Zn2HgSnS4 (Pmm2)

Zn2HgSnS4 was built from Pb2CdSnS4 (Pmm2; itself made from PbS by substitution) by replacing Cd by Hg, then replacing Pb by Zn.

r2SCAN: meta-GGA DFT (our DFT code), gave the structure
HSE06: hybrid DFT (our DFT code), relaxed for itself
PBEsol: plane-wave DFT (our DFT code), relaxed for itself

Computing times, on virtual CPUs of a shared Intel Xeon server
Method | k-points | One run
r2SCAN (our DFT code) | 10×7×5 | 2.8 min on 2 CPUs
PBEsol (our DFT code) | 10×7×5 | 3.8 min on 1 CPU
MS0 (VASP) | 10×7×5 | not given
HSE06 (our DFT code) | 10×7×5 | 2.8 min on 12 CPUs
HSE12 (VASP) | 6×4×3 | not given
One run is the wall time to compute the 8-atom cell from scratch, at fixed geometry with those k-points, plus any analysis of its bands, orbitals and charges, which differs between methods.

A machine-learned potential finds that this structure, once disturbed, distorts and gains at least 88 meV per atom. The formation energy's elemental references include the S8 molecule. HSE06 tends to make a metal's bands too wide and its moments too large, so a GGA is often nearer to measurement. The density of states is a broadened average over interpolated bands, and can be 20% or more from the value at the Fermi level itself.

The crystal is orthorhombic (Pmm2). Its primitive cell in fractional coordinates:
a, b, c = 3.731, 5.377, 7.748 Å; α, β, γ = 90°, 90°, 90°
S 0.5 0 0.3354
S 0 0.5 0.0929
S 0.5 0 0.8874
S 0 0.5 0.6536
Hg 0.5 0.5 0.3702
Sn 0 0 0.6401
Zn 0 0 0.1302
Zn 0.5 0.5 0.8904

Formation energy (eV/atom): r2SCAN gives −0.448, HSE06 gives −0.395, PBEsol gives −0.404
Volume per atom (Å³): r2SCAN gives 19.43, HSE06 gives 19.49, PBEsol gives 18.74
Density of states within 0.4 eV of E_F (states/eV per atom): r2SCAN gives 0.16, HSE06 gives 0.13, PBEsol gives 0.17

It has no band gap in r2SCAN. It has none in HSE06 either. The machine-learned potential SevenNet-l3i5 has no result, as its cell changes shape by over a third as it relaxes.

At 0 K, r2SCAN finds it unstable, with imaginary vibration at the zone centre (down to 112i cm⁻¹).